Relaxed structures: CsFe2S3

One point defect at a time was put into CsFe2S3: S vacancy (6-fold site); Fe vacancy; Cs vacancy. The perfect cell has 24 atoms. Its lattice was held, and the atoms relaxed.

CsFe2S3 (C2/m), spin-polarized, relaxed in PBEsol (VASP):
{"group": "C2/m", "cell": {"a": 11.326, "b": 9.425, "c": 5.167, "beta": 90.02}, "sites": [["Cs", "4i", 0.1699, 0, 0.25], ["Fe", "4g", 0, 0.3644, 0], ["Fe", "4h", 0, 0.3644, 0.5], ["S", "4i", 0.1092, 0.5, 0.2501], ["S", "8j", 0.1045, 0.2354, 0.7501]]}

A neutral S vacancy (6-fold site) in CsFe2S3 (C2/m), 24-atom cell, spin-polarized, relaxed in PBEsol (VASP):
23
Lattice="4.7126 5.6638 5.1679 -4.7126 5.6638 5.1679 4.7126 -5.662 5.1661" pbc="T T T"
Cs -0.071 1.999 3.875
Fe 3.592 0.137 5.159
Fe -1.359 5.604 5.188
S 2.127 1.073 6.349
S 4.71 -1.229 6.412
S 2.513 6.856 6.39
Cs 4.661 3.696 6.452
S -0.003 4.434 6.507
S -2.585 6.737 6.569
Fe 3.354 -0.059 7.731
Fe 1.363 5.678 7.731
Fe 5.94 0.009 7.754
Fe -1.121 5.8 7.76
S 2.139 -1.23 9.043
S 7.146 -1.186 9.042
S 4.607 1.199 9.042
Cs 0.108 1.902 9.042
S 2.61 4.55 9.043
S 0.124 6.956 9.043
Fe 5.94 0.01 10.33
Fe 1.363 5.678 10.355
Cs 4.661 3.698 11.634
S 2.514 6.856 11.696

A neutral Fe vacancy in CsFe2S3 (C2/m), 24-atom cell, spin-polarized, relaxed in PBEsol (VASP):
23
Lattice="4.7126 5.6638 5.1679 -4.7126 5.6638 5.1679 4.7126 -5.662 5.1661" pbc="T T T"
Cs 0.084 1.879 3.849
S 2.198 -1.097 3.94
Fe 3.42 0.001 5.18
Fe 1.275 5.654 5.184
S -2.514 6.762 6.395
S 4.725 -1.223 6.455
S 2.232 1.183 6.481
Cs 4.796 3.786 6.486
S -0.035 4.516 6.466
S 2.476 6.866 6.46
Fe 3.451 0.001 7.75
Fe 6.009 0.001 7.75
Fe 1.273 5.664 7.751
S 2.232 -1.18 9.02
S 4.725 1.226 9.046
Cs -0.04 1.982 9.048
S 2.476 4.463 9.043
S -0.035 6.812 9.037
S 7.212 -1.165 9.051
Fe 3.42 0.002 10.321
Fe 1.275 5.674 10.319
Cs 4.673 3.685 11.621
S 2.499 6.831 11.618

A neutral Cs vacancy in CsFe2S3 (C2/m), 24-atom cell, spin-polarized, relaxed in PBEsol (VASP):
23
Lattice="4.7126 5.6638 5.1679 -4.7126 5.6638 5.1679 4.7126 -5.662 5.1661" pbc="T T T"
S 2.211 -1.129 3.875
Cs 0 1.906 3.875
Fe 3.426 0.015 5.169
Fe -1.278 5.649 5.171
Fe 1.277 5.648 5.171
S 4.712 -1.222 6.438
Cs 4.713 3.795 6.429
S -2.502 6.813 6.438
S 2.503 6.812 6.438
S 2.21 1.15 6.48
S 0 4.441 6.481
Fe 3.435 -0.014 7.747
Fe 5.99 -0.014 7.747
Fe -1.287 5.678 7.749
Fe 1.286 5.678 7.749
S 2.257 -1.201 9.042
S 7.167 -1.202 9.042
S 4.713 1.206 9.042
S 2.501 4.534 9.043
S 0 6.893 9.043
Fe 1.286 5.678 10.337
S 2.503 6.813 11.648
Cs 4.713 3.796 11.657
